Relaxed structures: Ba3Pd7In2

In Ba3Pd7In2, one In atom in 6 was replaced by Zn, Tl or Pb. All runs used one cell of 36 atoms, in which the atoms and the lattice relaxed.

Ba3Pd7In2 (C2/m), relaxed in PBEsol:
{"group": "C2/m", "cell": {"a": 10.021, "b": 5.774, "c": 9.36, "beta": 110.83}, "sites": [["Ba", "2a", 0, 0, 0], ["Ba", "4i", 0.1393, 0, 0.4185], ["In", "4i", 0.1681, 0.5, 0.0042], ["Pd", "2d", 0, 0.5, 0.5], ["Pd", "4i", 0.0788, 0.5, 0.244], ["Pd", "8j", 0.1675, 0.2533, 0.7557]]}

Zn substituting for In in Ba3Pd7In2 (C2/m), 1 in 6, relaxed in PBEsol:
36
Lattice="0 3.3212 -8.7228 8.6241 4.9886 0.0026 8.6241 -4.9886 -0.0026" pbc="T T T"
In 2.945 4.946 -8.683
In 14.303 4.946 -8.683
In 8.624 5.053 -8.692
Pd 7.232 0.852 -6.679
Pd 10.016 0.852 -6.679
Pd 8.624 3.266 -6.676
Pd 4.286 0.843 -6.57
Pd 12.962 0.843 -6.57
Pd 2.869 3.299 -6.576
Pd 14.38 3.299 -6.576
Pd 7.174 5.827 -6.573
Pd 10.074 5.827 -6.573
Ba 8.624 -1.666 -5.066
Ba 5.754 3.322 -5.09
Ba 11.494 3.322 -5.09
Pd 8.624 1.635 -4.394
Pd 2.85 1.675 -4.334
Pd 14.398 1.675 -4.334
Ba 5.754 0.005 -3.66
Ba 11.495 0.005 -3.66
Ba 8.624 4.978 -3.648
Pd 7.205 2.477 -2.151
Pd 10.043 2.477 -2.151
Pd 2.872 0.02 -2.131
Pd 8.624 -0.017 -2.061
Pd 14.376 0.02 -2.131
Pd 4.295 2.49 -2.136
Pd 12.953 2.49 -2.136
Pd 7.205 -2.485 -2.045
Pd 10.044 -2.485 -2.045
Ba 8.624 -4.859 -0.004
Zn 8.624 -1.654 -0.029
Ba 5.856 -0.068 -0.019
Ba 11.393 -0.068 -0.019
In 5.757 3.322 -0.029
In 11.491 3.322 -0.029

Zn substituting for In in Ba3Pd7In2 (C2/m), 1 in 6, relaxed in r2SCAN:
36
Lattice="0 3.366 -8.8091 8.7497 5.0601 0.0042 8.7497 -5.0601 -0.0042" pbc="T T T"
In 2.991 5.011 -8.752
In 14.508 5.011 -8.752
In 8.75 5.126 -8.76
Pd 7.346 0.868 -6.767
Pd 10.154 0.868 -6.767
Pd 8.75 3.3 -6.763
Pd 4.339 0.858 -6.655
Pd 13.161 0.858 -6.655
Pd 2.912 3.332 -6.658
Pd 14.588 3.332 -6.658
Pd 7.271 5.915 -6.653
Pd 10.229 5.915 -6.653
Ba 8.75 -1.692 -5.121
Ba 5.838 3.371 -5.145
Ba 11.661 3.371 -5.145
Pd 2.895 1.697 -4.375
Pd 8.75 1.66 -4.437
Pd 14.605 1.697 -4.375
Ba 5.837 0.004 -3.7
Ba 11.663 0.004 -3.7
Ba 8.75 5.046 -3.682
Pd 7.318 2.505 -2.152
Pd 10.181 2.505 -2.152
Pd 2.913 0.031 -2.132
Pd 8.75 -0.016 -2.058
Pd 14.586 0.031 -2.132
Pd 4.348 2.521 -2.136
Pd 13.151 2.521 -2.136
Pd 7.309 -2.523 -2.042
Pd 10.191 -2.523 -2.042
Ba 8.75 -4.924 -0.01
Zn 8.75 -1.677 -0.039
Ba 5.944 -0.071 -0.027
Ba 11.556 -0.071 -0.027
In 5.842 3.37 -0.044
In 11.657 3.37 -0.044

Tl substituting for In in Ba3Pd7In2 (C2/m), 1 in 6, relaxed in PBEsol:
36
Lattice="0 3.3351 -8.7632 8.664 5.0126 0.0038 8.664 -5.0126 -0.0038" pbc="T T T"
Ba 5.787 3.33 -8.762
Ba 11.541 3.33 -8.762
In 5.767 -0.012 -8.729
In 11.561 -0.012 -8.729
In 8.664 5.018 -8.724
Pd 4.311 0.839 -6.628
Pd 7.221 0.832 -6.592
Pd 10.107 0.832 -6.592
Pd 13.017 0.839 -6.628
Pd 2.892 3.309 -6.627
Pd 8.664 3.333 -6.594
Pd 14.437 3.309 -6.627
Pd 7.199 5.857 -6.623
Pd 10.129 5.857 -6.623
Ba 8.664 -1.677 -5.104
Ba 5.775 3.336 -5.092
Ba 11.553 3.336 -5.092
Pd 2.895 1.663 -4.387
Pd 8.664 1.677 -4.375
Pd 14.433 1.663 -4.387
Ba 5.775 -0.002 -3.669
Ba 11.553 -0.002 -3.669
Ba 8.664 5.012 -3.669
Pd 7.186 -2.528 -2.171
Pd 10.142 -2.528 -2.171
Pd 8.664 0.04 -2.163
Pd 2.893 0.023 -2.138
Pd 14.436 0.023 -2.138
Pd 4.316 2.49 -2.138
Pd 7.239 2.499 -2.136
Pd 10.089 2.499 -2.136
Pd 13.012 2.49 -2.138
Ba 8.664 -5.002 -0.009
Tl 8.664 -1.672 -0.035
In 5.774 3.342 -0.035
In 11.554 3.342 -0.035

Tl substituting for In in Ba3Pd7In2 (C2/m), 1 in 6, relaxed in r2SCAN:
36
Lattice="0 3.3791 -8.8457 8.7918 5.087 0.0069 8.7918 -5.087 -0.0069" pbc="T T T"
In 5.846 -0.022 -8.797
In 11.737 -0.022 -8.797
In 8.792 5.094 -8.789
Pd 7.332 0.845 -6.671
Pd 10.252 0.845 -6.671
Pd 4.367 0.854 -6.709
Pd 13.217 0.854 -6.709
Pd 2.934 3.343 -6.708
Pd 14.65 3.343 -6.708
Pd 8.792 3.372 -6.673
Pd 7.297 5.946 -6.701
Pd 10.287 5.946 -6.701
Ba 8.792 -1.703 -5.154
Ba 5.859 3.385 -5.139
Ba 11.724 3.385 -5.139
Pd 2.939 1.684 -4.428
Pd 8.792 1.7 -4.417
Pd 14.645 1.684 -4.428
Ba 5.86 -0.005 -3.705
Ba 11.723 -0.005 -3.705
Ba 8.792 5.08 -3.702
Pd 7.28 -2.576 -2.177
Pd 10.304 -2.576 -2.177
Pd 8.792 0.056 -2.167
Pd 2.937 0.031 -2.139
Pd 14.647 0.031 -2.139
Pd 4.374 2.519 -2.138
Pd 7.353 2.531 -2.136
Pd 10.23 2.531 -2.136
Pd 13.21 2.519 -2.138
Tl 8.792 -1.696 -0.054
Ba 8.792 -5.069 -0.013
Ba 5.878 -0.009 0
Ba 11.706 -0.009 0
In 5.86 3.392 -0.048
In 11.724 3.392 -0.048

Pb substituting for In in Ba3Pd7In2 (C2/m), 1 in 6, relaxed in PBEsol:
36
Lattice="0 3.3414 -8.7636 8.6797 5.0178 0.0022 8.6797 -5.0178 -0.0022" pbc="T T T"
In 5.783 -0.006 -8.726
In 11.576 -0.006 -8.726
In 8.68 5.021 -8.725
Ba 8.68 8.339 -8.742
Pd 4.317 0.845 -6.63
Pd 7.229 0.83 -6.587
Pd 10.13 0.83 -6.587
Pd 13.042 0.845 -6.63
Pd 2.893 3.313 -6.626
Pd 8.68 3.346 -6.593
Pd 14.467 3.313 -6.626
Pd 7.211 5.864 -6.625
Pd 10.148 5.864 -6.625
Ba 8.68 -1.678 -5.085
Ba 5.787 3.342 -5.101
Ba 11.573 3.342 -5.101
Pd 2.901 1.665 -4.388
Pd 8.68 1.684 -4.37
Pd 14.459 1.665 -4.388
Ba 5.784 0.003 -3.677
Ba 11.576 0.003 -3.677
Ba 8.68 5.013 -3.663
Pd 7.187 -2.534 -2.169
Pd 10.172 -2.534 -2.169
Pd 8.68 0.048 -2.164
Pd 2.899 0.022 -2.139
Pd 14.461 0.022 -2.139
Pd 4.326 2.496 -2.14
Pd 7.25 2.502 -2.134
Pd 10.11 2.502 -2.134
Pd 13.034 2.496 -2.14
Pb 8.68 -1.678 -0.045
Ba 5.772 0.011 -0.013
Ba 11.587 0.011 -0.013
In 5.784 3.347 -0.034
In 11.575 3.347 -0.034

Pb substituting for In in Ba3Pd7In2 (C2/m), 1 in 6, relaxed in r2SCAN:
36
Lattice="0 3.3866 -8.8431 8.8091 5.093 0.005 8.8091 -5.093 -0.005" pbc="T T T"
In 5.867 -0.011 -8.794
In 11.751 -0.011 -8.794
In 8.809 5.095 -8.79
Ba 8.809 8.462 -8.809
Pd 7.34 0.841 -6.662
Pd 10.278 0.841 -6.662
Pd 4.374 0.861 -6.711
Pd 13.244 0.861 -6.711
Pd 2.933 3.349 -6.706
Pd 14.685 3.349 -6.706
Pd 8.809 3.387 -6.669
Pd 7.311 5.952 -6.702
Pd 10.307 5.952 -6.702
Ba 8.809 -1.705 -5.125
Ba 5.874 3.39 -5.144
Ba 11.744 3.39 -5.144
Pd 2.944 1.688 -4.43
Pd 8.809 1.707 -4.411
Pd 14.674 1.688 -4.43
Ba 5.87 0 -3.711
Ba 11.749 0 -3.711
Ba 8.809 5.083 -3.691
Pd 7.278 -2.584 -2.175
Pd 10.34 -2.584 -2.175
Pd 8.809 0.067 -2.167
Pd 2.945 0.029 -2.141
Pd 14.673 0.029 -2.141
Pd 4.387 2.524 -2.141
Pd 7.365 2.537 -2.135
Pd 10.253 2.537 -2.135
Pd 13.232 2.524 -2.141
Pb 8.809 -1.705 -0.071
Ba 5.861 0.01 -0.007
Ba 11.757 0.01 -0.007
In 5.87 3.397 -0.049
In 11.748 3.397 -0.049
